Relaxed structures: CrNi2Al

In CrNi2Al, every Al atom was replaced by Ga, In or Sn. Each began in the structure of CrNi2Al, and the atoms and the lattice relaxed within its symmetry.

CrNi2Al (Pm-3m), spin-polarized, not the ground state, relaxed in PBEsol (VASP):
{"group": "Pm-3m", "cell": {"a": 5.715}, "sites": [["Al", "1b", 0.5, 0.5, 0.5], ["Al", "3c", 0, 0.5, 0.5], ["Cr", "1a", 0, 0, 0], ["Cr", "3d", 0, 0, 0.5], ["Ni", "8g", 0.2466, 0.2466, 0.2466]]}

CrNi2In (Pm-3m), held on the lattice of CrNi2Al, spin-polarized, relaxed in PBEsol (VASP):
{"group": "Pm-3m", "cell": {"a": 5.715}, "sites": [["Cr", "1a", 0, 0, 0], ["Cr", "3d", 0, 0, 0.5], ["In", "1b", 0.5, 0.5, 0.5], ["In", "3c", 0, 0.5, 0.5], ["Ni", "8g", 0.231, 0.231, 0.231]]}
